Relaxed structures: SiGe

The crystal structure of SiGe was changed from P3m1 to wurtzite, zinc blende or NiAs type. The composition was held, and the atoms and the lattice relaxed within each structure's symmetry.

SiGe (P3m1), relaxed in PBEsol (VASP):
{"group": "P3m1", "cell": {"a": 3.934, "c": 19.241}, "sites": [["Ge", "1a", 0, 0, 0.4631], ["Ge", "1a", 0, 0, 0.9578], ["Ge", "1b", "1/3", "2/3", 0.1239], ["Ge", "1c", "2/3", "1/3", 0.2904], ["Ge", "1c", "2/3", "1/3", 0.4183], ["Ge", "1c", "2/3", "1/3", 0.9129], ["Si", "1a", 0, 0, 0.0824], ["Si", "1a", 0, 0, 0.5881], ["Si", "1b", "1/3", "2/3", 0.2491], ["Si", "1b", "1/3", "2/3", 0.6268], ["Si", "1b", "1/3", "2/3", 0.7493], ["Si", "1c", "2/3", "1/3", 0.7879]]}

SiGe (P3m1), relaxed in revTPSS (VASP):
{"group": "P3m1", "cell": {"a": 3.937, "c": 19.26}, "sites": [["Ge", "1a", 0, 0, 0.4632], ["Ge", "1a", 0, 0, 0.9578], ["Ge", "1b", "1/3", "2/3", 0.1239], ["Ge", "1c", "2/3", "1/3", 0.2904], ["Ge", "1c", "2/3", "1/3", 0.4183], ["Ge", "1c", "2/3", "1/3", 0.9128], ["Si", "1a", 0, 0, 0.0824], ["Si", "1a", 0, 0, 0.5883], ["Si", "1b", "1/3", "2/3", 0.2491], ["Si", "1b", "1/3", "2/3", 0.6268], ["Si", "1b", "1/3", "2/3", 0.7493], ["Si", "1c", "2/3", "1/3", 0.7878]]}

SiGe (F-43m), relaxed in revTPSS (VASP):
{"group": "F-43m", "cell": {"a": 5.565}, "sites": [["Ge", "4d", 0.25, 0.25, 0.75], ["Si", "4a", 0, 0, 0]]}

SiGe (P63/mmc), unstable to distortion according to a learned potential, relaxed in revTPSS (VASP):
{"group": "P6_3/mmc", "cell": {"a": 3.735, "c": 5.817}, "sites": [["Ge", "2c", "1/3", "2/3", 0.25], ["Si", "2a", 0, 0, 0]]}
